Orthorhombic Ba2HfO4 from first principles

Ba2HfO4 was modelled from Ca2PtO4 (Pbam) by replacing Ca by Ba, then replacing Pt by Hf.

Method
The geometry is from HSE06 (our DFT code, 420 eV cutoff) under symmetry constraints. Values from r2SCAN (our DFT code) and the machine-learned potential SevenNet-l3i5 follow a separate relaxation.

Computing times, on virtual CPUs of a shared AMD EPYC server
Method | k-points | One run
HSE06 (our DFT code) | 4×2×7 | 69 s on 2 CPUs
r2SCAN (our DFT code) | 4×2×7 | 63 s on 1 CPU
r2SCAN+rVV10 (our DFT code) | 4×2×7 | 40 s on 1 CPU
r2SCAN-L (VASP) | 4×2×7 | not given
HSE12 (our DFT code) | 3×2×5 | 45 s on 2 CPUs
SevenNet-l3i5 | n/a | under 1 s on 1 CPU
One run is the wall time to compute the 14-atom cell from scratch, at fixed geometry with those k-points, plus any analysis of its bands, orbitals and charges, which differs between methods. Semilocal runs correct the energies, forces and stresses of HSE12 (our DFT code) for a coarse k-mesh, and a single run's time leaves them out.

A machine-learned potential finds that this structure, once disturbed, distorts and gains at least 8 meV per atom.

Properties
Band gap (eV): HSE06 gives 4.42, r2SCAN gives 3.45
Formation energy (eV/atom): HSE06 gives −3.093, r2SCAN gives −3.279, SevenNet-l3i5 gives −3.007
Volume per atom (Å³): HSE06 gives 16.78, r2SCAN gives 16.83, SevenNet-l3i5 gives 17.27
Bulk modulus (GPa): SevenNet-l3i5 gives 98
Harmonic-mean electron mass (m_e): r2SCAN gives 0.573

In HSE06 the gap is indirect.

Stability
At 0 K, HSE06 finds a vibration that is very soft or unstable, though the hybrid HSE12 in our DFT code finds no imaginary vibration at the zone centre.

Structure
data_Ba2HfO4
_symmetry_space_group_name_H-M 'Pbam'
_symmetry_Int_Tables_number 55
_cell_length_a 6.404
_cell_length_b 10.716
_cell_length_c 3.423
_cell_angle_alpha 90
_cell_angle_beta 90
_cell_angle_gamma 90
loop_
_atom_site_label
_atom_site_fract_x
_atom_site_fract_y
_atom_site_fract_z
O1 0.198 0.0465 0
O2 0.3734 0.3234 0.5
Ba1 0.063 0.3226 0
Hf1 0 0 0.5

Ba has 7 O at 2.62 to 3.08 Å; Hf has 6 O at 2.06 to 2.19 Å.